Monoclinic LaCrGa from first principles

The starting structure is that of LaNiGa (P21/c), with Ni replaced by Cr.

Method
VASP relaxed the atoms and the lattice in PBE, with PBE PAW potentials (Cr_pv, Ga_d, La), a 520 eV cutoff, Gaussian smearing of 0.1 eV and 5×4×4 k-points along the computed cell's own vectors. The spins are collinear and spin–orbit coupling is left out, so no moment has an orbital part. An atom's moment is the part within a sphere round it, so the atoms' moments needn't add up to the cell's. In a test, such moments on V to Ni lay typically 0.2 to 0.4 μB from measured ordered moments. In a test, a search of spin orders like the one below ended with antiparallel spins for three in four known antiferromagnets, and with parallel ones for seven in eight ferromagnets.

Computing times, on virtual CPUs of a shared Intel Xeon server
Method | k-points | Work | Runs | Total CPU time
PBE (VASP) | 5×4×4 | 1 cell of 12 atoms, relaxed | 16 | 13 h
A total includes any relaxation, mostly from another method's geometry, and further runs for band edges, spin states, other properties or references, whose cells and meshes can differ.

The atoms moved far, or the cell changed much in shape, as it relaxed. So its bonds may not be those of the starting structure. The PBE formation energy is against the pure elements, each relaxed by the same method, and has no fitted corrections. In a test on known compounds, such values lay typically 0.05 eV per atom from measured enthalpies, and over 0.18 in one case of ten. It doesn't show whether the crystal is stable against other compounds.

Results
Net spin moment of the 12-atom cell: PBE gives 0.00 μB
Formation energy: PBE gives −0.064 eV/atom
Volume: PBE gives 23.14 Å³ per atom

In PBE the state given has antiparallel spins that cancel, and no gap or one of under 0.1 eV. Its spins started with sizes of 3 μB on Cr. The crystal was first relaxed from a start with parallel spins, and two other patterns of signs were then tried at that geometry. The lower lay 14 meV per atom of Cr below the first state, so it was relaxed in its turn and is the one given. The first had parallel spins, with a net moment of 14.09 μB for this cell. An order that wasn't tried may lie lower. The relaxation kept the symmetry of the atoms and their starting spins. Any distortions of under 0.02 Å were then averaged out.

Structure
The crystal is monoclinic (P21/c). Its 12-atom cell in extended XYZ format, in Å:
12
Lattice="6.0906 0 0.5215 0 5.8598 0 -3.8615 0 7.4513" pbc="T T T"
Cr 4.383 0.628 2.683
Cr -0.223 3.558 1.564
Cr -2.154 5.232 5.29
Cr 2.452 2.302 6.409
Ga -0.039 5.052 3.695
Ga 4.199 2.122 0.552
Ga 2.268 0.807 4.278
Ga -1.97 3.737 7.42
La 0.944 5.051 6.843
La -0.646 2.121 4.856
La 1.285 0.809 1.13
La 2.875 3.739 3.117

Spin moments in μB, in the same order of atoms:
PBE: 3.38 −3.38 −3.38 3.38 0.05 −0.05 −0.05 0.05 0.00 0.00 0.00 0.00